Relaxed structures: HfCoNiSi2

One point defect at a time was put into HfCoNiSi2: Ni-on-Si antisite; Hf vacancy. The perfect cell has 25 atoms. Its lattice was held, and the atoms relaxed.

A neutral Ni-on-Si antisite in HfCoNiSi2 (I-4m2), 25-atom cell, relaxed in PBEsol (VASP):
25
Lattice="-1.8438 5.5315 4.8147 -5.5315 -1.8438 4.8147 1.8438 -5.5315 4.8147" pbc="T T T"
Co 0.004 -1.853 2.414
Ni -1.84 0.009 2.423
Hf -1.844 -1.844 4.792
Hf -1.861 1.858 4.791
Si -3.687 -3.69 5.949
Si -0.001 0.002 5.949
Si 0.001 -3.685 5.955
Si -3.689 -0.003 5.955
Si -3.688 3.688 5.997
Co -1.844 -3.649 7.213
Ni -3.652 -1.848 7.201
Ni -0.036 -1.839 7.201
Co -5.531 0 7.215
Co -1.844 -0.038 7.213
Ni -3.692 1.835 7.238
Si -1.848 -5.511 8.473
Si -5.51 -1.841 8.465
Si -5.553 1.841 8.465
Si -1.84 1.824 8.473
Ni -1.844 -1.844 8.704
Hf -3.672 -3.67 9.601
Hf -3.671 -0.014 9.606
Hf -0.015 -0.017 9.601
Co -3.691 -1.835 12.043
Ni -5.531 0 12.026

A neutral Hf vacancy in HfCoNiSi2 (I-4m2), 25-atom cell, relaxed in PBEsol (VASP):
{"group": "I-4", "cell": {"a": 8.246, "c": 9.629}, "sites": [["Co", "2c", 0, 0.5, 0.25], ["Co", "8g", 0.1022, 0.7957, 0.7444], ["Hf", "8g", 0.1008, 0.3002, 0.5], ["Ni", "2d", 0, 0.5, 0.75], ["Ni", "8g", 0.1011, 0.7966, 0.2553], ["Si", "4e", 0, 0, 0.3809], ["Si", "8g", 0.0952, 0.2922, 0.8809], ["Si", "8g", 0.0963, 0.2924, 0.1188]]}
